Relaxed structures: TaWGeSi3

In TaWGeSi3, a fraction x of the W atoms was replaced by Nb. Every composition used one cell of 12 atoms with 2 of these sites, and the atoms and the lattice relaxed.

TaWGeSi3 (P4mm), relaxed in HSEsol (our DFT code):
{"group": "P4mm", "cell": {"a": 3.241, "c": 8.025}, "sites": [["Ge", "1a", 0, 0, 0.1628], ["Si", "1a", 0, 0, 0.8339], ["Si", "1b", 0.5, 0.5, 0.3367], ["Si", "1b", 0.5, 0.5, 0.6708], ["Ta", "1a", 0, 0, 0.5016], ["W", "1b", 0.5, 0.5, 0.9942]]}

Ta2NbWGe2Si6 (I4mm), relaxed in PBEsol (our DFT code):
{"group": "I4mm", "cell": {"a": 4.622, "c": 16.306}, "sites": [["Ge", "4b", 0, 0.5, 0.0821], ["Nb", "2a", 0, 0, 0.9979], ["Si", "2a", 0, 0, 0.1687], ["Si", "2a", 0, 0, 0.3344], ["Si", "2a", 0, 0, 0.6696], ["Si", "2a", 0, 0, 0.8347], ["Si", "4b", 0, 0.5, 0.4159], ["Ta", "4b", 0, 0.5, 0.251], ["W", "2a", 0, 0, 0.4967]]}

Ta2NbWGe2Si6 (I4mm), relaxed in BEEF-vdW (VASP):
{"group": "I4mm", "cell": {"a": 4.659, "c": 16.433}, "sites": [["Ge", "4b", 0, 0.5, 0.0823], ["Nb", "2a", 0, 0, 0.9975], ["Si", "2a", 0, 0, 0.1689], ["Si", "2a", 0, 0, 0.3346], ["Si", "2a", 0, 0, 0.67], ["Si", "2a", 0, 0, 0.8349], ["Si", "4b", 0, 0.5, 0.4156], ["Ta", "4b", 0, 0.5, 0.2512], ["W", "2a", 0, 0, 0.4961]]}

Ta2NbWGe2Si6 (I4mm), relaxed in r2SCAN+SOC (our DFT code):
{"group": "I4mm", "cell": {"a": 4.643, "c": 16.304}, "sites": [["Ge", "4b", 0, 0.5, 0.0821], ["Nb", "2a", 0, 0, 0.9979], ["Si", "2a", 0, 0, 0.1691], ["Si", "2a", 0, 0, 0.3343], ["Si", "2a", 0, 0, 0.67], ["Si", "2a", 0, 0, 0.8345], ["Si", "4b", 0, 0.5, 0.4158], ["Ta", "4b", 0, 0.5, 0.251], ["W", "2a", 0, 0, 0.4966]]}

Ta2NbWGe2Si6 (I4mm), relaxed in HSE06 (our DFT code):
{"group": "I4mm", "cell": {"a": 4.634, "c": 16.299}, "sites": [["Ge", "4b", 0, 0.5, 0.0819], ["Nb", "2a", 0, 0, 0.9978], ["Si", "2a", 0, 0, 0.1686], ["Si", "2a", 0, 0, 0.3344], ["Si", "2a", 0, 0, 0.6696], ["Si", "2a", 0, 0, 0.8347], ["Si", "4b", 0, 0.5, 0.4162], ["Ta", "4b", 0, 0.5, 0.251], ["W", "2a", 0, 0, 0.4967]]}

Ta2NbWGe2Si6 (I4mm), relaxed in HSEsol (our DFT code):
{"group": "I4mm", "cell": {"a": 4.607, "c": 16.218}, "sites": [["Ge", "4b", 0, 0.5, 0.0819], ["Nb", "2a", 0, 0, 0.998], ["Si", "2a", 0, 0, 0.1685], ["Si", "2a", 0, 0, 0.3344], ["Si", "2a", 0, 0, 0.6694], ["Si", "2a", 0, 0, 0.8347], ["Si", "4b", 0, 0.5, 0.4162], ["Ta", "4b", 0, 0.5, 0.2509], ["W", "2a", 0, 0, 0.4969]]}

TaNbGeSi3 (P4mm), relaxed in r2SCAN (our DFT code):
{"group": "P4mm", "cell": {"a": 3.295, "c": 8.272}, "sites": [["Ge", "1b", 0.5, 0.5, 0.1678], ["Nb", "1a", 0, 0, 0.995], ["Si", "1a", 0, 0, 0.3398], ["Si", "1a", 0, 0, 0.6677], ["Si", "1b", 0.5, 0.5, 0.8277], ["Ta", "1b", 0.5, 0.5, 0.502]]}

TaNbGeSi3 (P4mm), relaxed in PBEsol (our DFT code):
{"group": "P4mm", "cell": {"a": 3.279, "c": 8.261}, "sites": [["Ge", "1b", 0.5, 0.5, 0.1674], ["Nb", "1a", 0, 0, 0.9953], ["Si", "1a", 0, 0, 0.3387], ["Si", "1a", 0, 0, 0.6682], ["Si", "1b", 0.5, 0.5, 0.8284], ["Ta", "1b", 0.5, 0.5, 0.502]]}

TaNbGeSi3 (P4mm), relaxed in HSE06 (our DFT code):
{"group": "P4mm", "cell": {"a": 3.288, "c": 8.263}, "sites": [["Ge", "1a", 0, 0, 0.1671], ["Nb", "1b", 0.5, 0.5, 0.9951], ["Si", "1a", 0, 0, 0.8289], ["Si", "1b", 0.5, 0.5, 0.3387], ["Si", "1b", 0.5, 0.5, 0.6682], ["Ta", "1a", 0, 0, 0.502]]}

TaNbGeSi3 (P4mm), relaxed in HSEsol (our DFT code):
{"group": "P4mm", "cell": {"a": 3.268, "c": 8.223}, "sites": [["Ge", "1a", 0, 0, 0.1672], ["Nb", "1b", 0.5, 0.5, 0.9955], ["Si", "1a", 0, 0, 0.8289], ["Si", "1b", 0.5, 0.5, 0.3382], ["Si", "1b", 0.5, 0.5, 0.6682], ["Ta", "1a", 0, 0, 0.5019]]}
